Relaxed structures: CoNiGeSi

A uniaxial stress strained CoNiGeSi along [010]. Positive strain is tensile. Indices refer to the conventional cell of the ordered crystal (Pmc21). The atoms and the rest of the lattice relaxed, so that the only stress is the imposed one.

CoNiGeSi (Pmc21), -1.5% uniaxial strain along [010], relaxed in PBEsol (VASP):
{"group": "Pmc2_1", "cell": {"a": 3.271, "b": 5.734, "c": 5.208}, "sites": [["Co", "2a", 0, 0.0536, 0.5084], ["Ge", "2a", 0, 0.3246, 0.184], ["Ni", "2b", 0.5, 0.4358, 0.4981], ["Si", "2b", 0.5, 0.1599, 0.8095]]}

CoNiGeSi (Pmc21), -0.75% uniaxial strain along [010], relaxed in PBEsol (VASP):
{"group": "Pmc2_1", "cell": {"a": 3.239, "b": 5.777, "c": 5.227}, "sites": [["Co", "2a", 0, 0.0537, 0.5079], ["Ge", "2a", 0, 0.3224, 0.1843], ["Ni", "2b", 0.5, 0.4364, 0.4989], ["Si", "2b", 0.5, 0.1617, 0.8089]]}

CoNiGeSi (Pmc21), +0.75% uniaxial strain along [010], relaxed in PBEsol (VASP):
{"group": "Pmc2_1", "cell": {"a": 3.195, "b": 5.865, "c": 5.24}, "sites": [["Co", "2a", 0, 0.0533, 0.5071], ["Ge", "2a", 0, 0.3192, 0.1849], ["Ni", "2b", 0.5, 0.4376, 0.5002], ["Si", "2b", 0.5, 0.1642, 0.8078]]}

CoNiGeSi (Pmc21), +1.5% uniaxial strain along [010], relaxed in PBEsol (VASP):
{"group": "Pmc2_1", "cell": {"a": 3.176, "b": 5.908, "c": 5.244}, "sites": [["Co", "2a", 0, 0.0531, 0.5067], ["Ge", "2a", 0, 0.3177, 0.1852], ["Ni", "2b", 0.5, 0.4381, 0.5008], ["Si", "2b", 0.5, 0.1653, 0.8073]]}

CoNiGeSi (Pmc21), +1.5% uniaxial strain along [010], other dimensions held, relaxed in PBEsol (VASP):
{"group": "Pmc2_1", "cell": {"a": 3.217, "b": 5.908, "c": 5.234}, "sites": [["Co", "2a", 0, 0.0521, 0.5066], ["Ge", "2a", 0, 0.3192, 0.1855], ["Ni", "2b", 0.5, 0.4381, 0.501], ["Si", "2b", 0.5, 0.1634, 0.807]]}
